Relaxed structures: In2ZrTe3

Films of In2ZrTe3 with (010) faces were cut to different thicknesses. Each has the bulk's composition, and bare surfaces. Indices refer to the conventional cell of the ordered crystal (C2/m). On the hexagonal axes of the simpler crystal in which Zr and In aren't told apart, (010) is of the type {11-20}. The in-plane lattice was held at the bulk's, and all atoms relaxed.

In2ZrTe3 (C2/m), relaxed in PBEsol (Quantum ESPRESSO):
{"group": "C2/m", "cell": {"a": 7.407, "b": 12.769, "c": 7.968, "beta": 107.59}, "sites": [["In", "2a", 0, 0, 0], ["In", "2d", 0, 0.5, 0.5], ["In", "4g", 0, 0.3431, 0], ["Te", "4i", 0.2135, 0, 0.7136], ["Te", "8j", 0.2449, 0.1785, 0.2724], ["Zr", "4h", 0, 0.1702, 0.5]]}

In2ZrTe3 (C2/m), relaxed in vdW-DF3-opt2 (Quantum ESPRESSO):
{"group": "C2/m", "cell": {"a": 7.526, "b": 12.95, "c": 8.078, "beta": 107.59}, "sites": [["In", "2a", 0, 0, 0], ["In", "2d", 0, 0.5, 0.5], ["In", "4g", 0, 0.3439, 0], ["Te", "4i", 0.2098, 0, 0.7098], ["Te", "8j", 0.2445, 0.1801, 0.2761], ["Zr", "4h", 0, 0.1696, 0.5]]}

In2ZrTe3 (C2/m), relaxed in LDA (SIESTA):
{"group": "C2/m", "cell": {"a": 7.38, "b": 12.723, "c": 7.93, "beta": 107.65}, "sites": [["In", "2a", 0, 0, 0], ["In", "2d", 0, 0.5, 0.5], ["In", "4g", 0, 0.3425, 0], ["Te", "4i", 0.2144, 0, 0.7143], ["Te", "8j", 0.2453, 0.1783, 0.2727], ["Zr", "4h", 0, 0.1698, 0.5]]}

The (010) surface of In2ZrTe3 (C2/m), 6.4 Å film, relaxed in r2SCAN (VASP):
12
Lattice="8.1228 -0.003 0 -2.2915 7.2372 0 0 0 17.5722" pbc="T T F"
In 0 0 6.331
Te 5.009 1.854 6.605
Te 0.822 5.38 6.605
Zr 2.916 3.617 7.321
In 4.061 -0.001 8.786
Te 1.361 1.68 8.786
In -1.146 3.619 8.786
Te 4.47 5.554 8.786
Zr 2.916 3.617 10.251
Te 5.009 1.854 10.967
Te 0.822 5.38 10.967
In 0 0 11.241

The (010) surface of In2ZrTe3 (C2/m), 6.4 Å film, relaxed in PBEsol (Quantum ESPRESSO):
12
Lattice="7.9676 0.0041 0 -2.2415 7.0581 0 0 0 17.5722" pbc="T T F"
In 0 0 6.327
Te 4.962 1.822 6.61
Te 0.764 5.24 6.61
Zr 2.863 3.531 7.338
In 3.984 0.002 8.786
Te 1.316 1.619 8.786
In -1.121 3.529 8.786
Te 4.41 5.443 8.786
Zr 2.863 3.531 10.234
Te 4.962 1.822 10.963
Te 0.764 5.24 10.963
In 0 0 11.245

The (010) surface of In2ZrTe3 (C2/m), 6.4 Å film, relaxed in vdW-DF3-opt2 (Quantum ESPRESSO):
12
Lattice="8.0784 0.0006 0 -2.2758 7.1736 0 0 0 17.5722" pbc="T T F"
In 0 0 6.274
Te 4.974 1.864 6.557
Te 0.829 5.31 6.557
Zr 2.901 3.587 7.326
In 4.039 0 8.786
Te 1.362 1.644 8.786
In -1.138 3.587 8.786
Te 4.441 5.531 8.786
Zr 2.901 3.587 10.246
Te 4.974 1.864 11.015
Te 0.829 5.31 11.015
In 0 0 11.299

The (010) surface of In2ZrTe3 (C2/m), 6.4 Å film, relaxed in LDA (SIESTA):
12
Lattice="7.9303 -0.0026 0 -2.237 7.0328 0 0 0 17.5722" pbc="T T F"
In 0 0 6.323
Te 4.94 1.816 6.622
Te 0.753 5.214 6.622
Zr 2.847 3.515 7.345
In 3.965 -0.001 8.786
Te 1.306 1.602 8.786
In -1.118 3.516 8.786
Te 4.387 5.428 8.786
Zr 2.847 3.515 10.227
Te 4.94 1.816 10.95
Te 0.753 5.214 10.95
In 0 0 11.249

The (010) surface of In2ZrTe3 (C2/m), 12.8 Å film, relaxed in r2SCAN (VASP):
24
Lattice="8.1228 -0.003 0 -2.2915 7.2372 0 0 0 23.9711" pbc="T T F"
Te 5.012 2.144 6.115
Te 0.819 5.09 6.115
In 0 0 6.619
Zr 2.916 3.617 7.124
In -1.146 3.619 8.146
In 4.061 -0.001 8.35
Te 1.562 1.97 8.883
Te 4.27 5.264 8.883
Te 5.228 1.744 10.961
Te 0.604 5.49 10.961
Zr 2.916 3.617 11.05
In 0 0 11.152
In -1.146 3.619 12.819
Zr 4.061 -0.001 12.921
Te 1.749 1.872 13.01
Te 4.082 5.362 13.01
Te 5.416 1.645 15.088
Te 0.416 5.589 15.088
In 2.916 3.617 15.621
In 0 0 15.825
Zr 4.061 -0.001 16.847
In -1.146 3.619 17.352
Te 1.965 1.472 17.856
Te 3.867 5.763 17.856

The (010) surface of In2ZrTe3 (C2/m), 12.8 Å film, relaxed in PBEsol (Quantum ESPRESSO):
24
Lattice="7.9676 0.0041 0 -2.2415 7.0581 0 0 0 23.9711" pbc="T T F"
Te 4.981 2.066 6.303
Te 0.745 4.996 6.303
In 0 0 6.743
Zr 2.863 3.531 7.291
In 3.984 0.002 8.422
In -1.121 3.529 8.355
Te 1.494 1.871 9.001
Te 4.232 5.192 9.001
Te 5.141 1.662 10.899
Te 0.585 5.401 10.899
Zr 2.863 3.531 11.061
In 0 0 11.267
In -1.121 3.529 12.704
Zr 3.984 0.002 12.91
Te 1.706 1.872 13.072
Te 4.02 5.191 13.072
Te 5.353 1.662 14.97
Te 0.373 5.4 14.97
In 2.863 3.531 15.549
In 0 0 15.617
Zr 3.984 0.002 16.68
In -1.121 3.529 17.228
Te 1.866 1.467 17.668
Te 3.86 5.595 17.668

The (010) surface of In2ZrTe3 (C2/m), 12.8 Å film, relaxed in vdW-DF3-opt2 (Quantum ESPRESSO):
24
Lattice="8.0784 0.0006 0 -2.2758 7.1736 0 0 0 23.9711" pbc="T T F"
Te 5.002 2.132 6.153
Te 0.801 5.043 6.153
In 0 0 6.587
Zr 2.901 3.587 7.178
In -1.138 3.587 8.242
In 4.039 0 8.365
Te 1.546 1.937 8.929
Te 4.257 5.237 8.929
Te 5.203 1.723 10.939
Te 0.6 5.451 10.939
Zr 2.901 3.587 11.06
In 0 0 11.172
In -1.138 3.587 12.8
Zr 4.039 0 12.911
Te 1.738 1.864 13.032
Te 4.065 5.31 13.032
Te 5.395 1.651 15.042
Te 0.408 5.524 15.042
In 2.901 3.587 15.606
In 0 0 15.729
Zr 4.039 0 16.793
In -1.138 3.587 17.384
Te 1.939 1.456 17.818
Te 3.864 5.718 17.818

The (010) surface of In2ZrTe3 (C2/m), 12.8 Å film, relaxed in LDA (SIESTA):
24
Lattice="7.9303 -0.0026 0 -2.237 7.0328 0 0 0 23.9711" pbc="T T F"
Te 4.961 2.053 6.335
Te 0.732 4.977 6.335
In 0 0 6.747
Zr 2.847 3.515 7.304
In 3.965 -0.001 8.436
In -1.118 3.516 8.392
Te 1.488 1.858 9.012
Te 4.205 5.173 9.012
Te 5.118 1.658 10.902
Te 0.575 5.372 10.902
Zr 2.847 3.515 11.069
In 0 0 11.258
In -1.118 3.516 12.714
Zr 3.965 -0.001 12.902
Te 1.693 1.855 13.069
Te 4 5.175 13.069
Te 5.324 1.656 14.959
Te 0.369 5.374 14.959
In 2.847 3.515 15.535
In 0 0 15.58
Zr 3.965 -0.001 16.667
In -1.118 3.516 17.224
Te 1.851 1.461 17.636
Te 3.843 5.57 17.636

The (010) surface of In2ZrTe3 (C2/m), 19.2 Å film, relaxed in r2SCAN (VASP):
36
Lattice="8.1228 -0.003 0 -2.2915 7.2372 0 0 0 30.37" pbc="T T F"
Te 5.034 2.143 6.069
Te 0.797 5.091 6.069
In 0 0 6.495
Zr 2.916 3.617 7.023
In -1.146 3.619 8.135
In 4.061 -0.001 8.339
Te 1.581 1.973 8.796
Te 4.25 5.261 8.796
In 0 0 10.918
Zr 2.916 3.617 10.945
Te 5.239 1.806 10.982
Te 0.592 5.428 10.982
Te 1.699 1.819 12.877
Te 4.132 5.415 12.877
Zr 4.061 -0.001 12.962
In -1.146 3.619 13.018
In 0 0 15.185
Te 5.292 1.508 15.185
In 2.916 3.617 15.185
Te 0.539 5.727 15.185
Zr 4.061 -0.001 17.408
In -1.146 3.619 17.352
Te 1.699 1.819 17.493
Te 4.132 5.415 17.493
Te 5.239 1.806 19.388
Zr 2.916 3.617 19.425
Te 0.592 5.428 19.388
In 0 0 19.452
Te 1.581 1.973 21.574
Te 4.25 5.261 21.574
In 4.061 -0.001 22.031
In -1.146 3.619 22.235
Zr 2.916 3.617 23.347
In 0 0 23.875
Te 5.034 2.143 24.301
Te 0.797 5.091 24.301

The (010) surface of In2ZrTe3 (C2/m), 19.2 Å film, relaxed in PBEsol (Quantum ESPRESSO):
36
Lattice="7.9676 0.0041 0 -2.2415 7.0581 0 0 0 30.37" pbc="T T F"
Te 5.009 2.07 6.293
Te 0.717 4.992 6.293
In 0 0 6.673
Zr 2.863 3.531 7.202
In -1.121 3.529 8.374
In 3.984 0.002 8.476
Te 1.528 1.89 8.948
Te 4.198 5.173 8.948
In 0 0 11.031
Te 5.172 1.747 11.009
Zr 2.863 3.531 11.023
Te 0.554 5.315 11.009
Zr 3.984 0.002 12.991
Te 1.635 1.782 12.956
In -1.121 3.529 13.042
Te 4.091 5.28 12.956
In 0 0 15.185
Te 5.226 1.512 15.185
In 2.863 3.531 15.185
Te 0.5 5.551 15.185
In -1.121 3.529 17.328
Zr 3.984 0.002 17.379
Te 1.635 1.782 17.414
Te 4.091 5.28 17.414
In 0 0 19.339
Zr 2.863 3.531 19.347
Te 5.172 1.747 19.361
Te 0.554 5.315 19.361
Te 1.528 1.89 21.422
Te 4.198 5.173 21.422
In 3.984 0.002 21.894
In -1.121 3.529 21.996
Zr 2.863 3.531 23.168
In 0 0 23.697
Te 5.009 2.07 24.077
Te 0.717 4.992 24.077

The (010) surface of In2ZrTe3 (C2/m), 19.2 Å film, relaxed in vdW-DF3-opt2 (Quantum ESPRESSO):
36
Lattice="8.0784 0.0006 0 -2.2758 7.1736 0 0 0 30.37" pbc="T T F"
Te 5.027 2.126 6.109
Te 0.776 5.049 6.109
In 0 0 6.465
Zr 2.901 3.587 7.067
In -1.138 3.587 8.232
In 4.039 0 8.368
Te 1.569 1.945 8.837
Te 4.234 5.229 8.837
In 0 0 10.934
Te 5.222 1.79 10.98
Zr 2.901 3.587 10.964
Te 0.581 5.385 10.98
Te 1.683 1.804 12.892
Te 4.12 5.37 12.892
Zr 4.039 0 12.952
In -1.138 3.587 13.05
In 0 0 15.185
Te 5.267 1.497 15.185
In 2.901 3.587 15.185
Te 0.535 5.677 15.185
In -1.138 3.587 17.32
Zr 4.039 0 17.418
Te 1.683 1.804 17.478
Te 4.12 5.37 17.478
In 0 0 19.436
Te 5.222 1.79 19.39
Zr 2.901 3.587 19.406
Te 0.581 5.385 19.39
Te 1.569 1.945 21.533
Te 4.234 5.229 21.533
In 4.039 0 22.002
In -1.138 3.587 22.138
Zr 2.901 3.587 23.303
In 0 0 23.905
Te 5.027 2.126 24.261
Te 0.776 5.049 24.261

The (010) surface of In2ZrTe3 (C2/m), 19.2 Å film, relaxed in LDA (SIESTA):
36
Lattice="7.9303 -0.0026 0 -2.237 7.0328 0 0 0 30.37" pbc="T T F"
Te 4.99 2.055 6.345
Te 0.703 4.975 6.345
In 0 0 6.69
Zr 2.847 3.515 7.234
In -1.118 3.516 8.432
In 3.965 -0.001 8.504
Te 1.52 1.873 8.973
Te 4.173 5.157 8.973
In 0 0 11.045
Te 5.148 1.738 11.025
Zr 2.847 3.515 11.036
Te 0.546 5.292 11.025
Zr 3.965 -0.001 12.999
Te 1.627 1.775 12.97
Te 4.066 5.255 12.97
In -1.118 3.516 13.053
In 0 0 15.185
Te 5.202 1.507 15.185
In 2.847 3.515 15.185
Te 0.491 5.524 15.185
In -1.118 3.516 17.317
Zr 3.965 -0.001 17.371
Te 1.627 1.775 17.4
Te 4.066 5.255 17.4
In 0 0 19.325
Te 5.148 1.738 19.345
Zr 2.847 3.515 19.334
Te 0.546 5.292 19.345
Te 1.52 1.873 21.397
Te 4.173 5.157 21.397
In 3.965 -0.001 21.866
In -1.118 3.516 21.938
Zr 2.847 3.515 23.136
In 0 0 23.68
Te 4.99 2.055 24.025
Te 0.703 4.975 24.025
